Relaxed structures: FeTaS4

Biaxial strain was applied to FeTaS4 in the (0001) plane. Positive strain is tensile. The atoms and the rest of the lattice relaxed, so that the only stress is the imposed one.

FeTaS4 (P-6m2), -3% biaxial strain in the (0001) plane, spin-polarized, relaxed in PBE+D3(BJ) (VASP):
{"group": "P-6m2", "cell": {"a": 3.135, "c": 11.603}, "sites": [["Fe", "1b", 0, 0, 0.5], ["S", "2g", 0, 0, 0.1401], ["S", "2h", "1/3", "2/3", 0.3832], ["Ta", "1c", "1/3", "2/3", 0]]}

FeTaS4 (P-6m2), -1.5% biaxial strain in the (0001) plane, spin-polarized, relaxed in PBE+D3(BJ) (VASP):
{"group": "P-6m2", "cell": {"a": 3.184, "c": 11.535}, "sites": [["Fe", "1b", 0, 0, 0.5], ["S", "2g", 0, 0, 0.1394], ["S", "2h", "1/3", "2/3", 0.3844], ["Ta", "1c", "1/3", "2/3", 0]]}

FeTaS4 (P-6m2), +1.5% biaxial strain in the (0001) plane, spin-polarized, relaxed in PBE+D3(BJ) (VASP):
{"group": "P-6m2", "cell": {"a": 3.281, "c": 11.366}, "sites": [["Fe", "1b", 0, 0, 0.5], ["S", "2g", 0, 0, 0.1384], ["S", "2h", "1/3", "2/3", 0.3867], ["Ta", "1c", "1/3", "2/3", 0]]}

FeTaS4 (P-6m2), +3% biaxial strain in the (0001) plane, spin-polarized, relaxed in PBE+D3(BJ) (VASP):
{"group": "P-6m2", "cell": {"a": 3.329, "c": 11.293}, "sites": [["Fe", "1b", 0, 0, 0.5], ["S", "2g", 0, 0, 0.1378], ["S", "2h", "1/3", "2/3", 0.3878], ["Ta", "1c", "1/3", "2/3", 0]]}

FeTaS4 (P-6m2), +3% biaxial strain in the (0001) plane, other dimensions held, spin-polarized, relaxed in PBE+D3(BJ) (VASP):
{"group": "P-6m2", "cell": {"a": 3.329, "c": 11.443}, "sites": [["Fe", "1b", 0, 0, 0.5], ["S", "2g", 0, 0, 0.1362], ["S", "2h", "1/3", "2/3", 0.3889], ["Ta", "1c", "1/3", "2/3", 0]]}
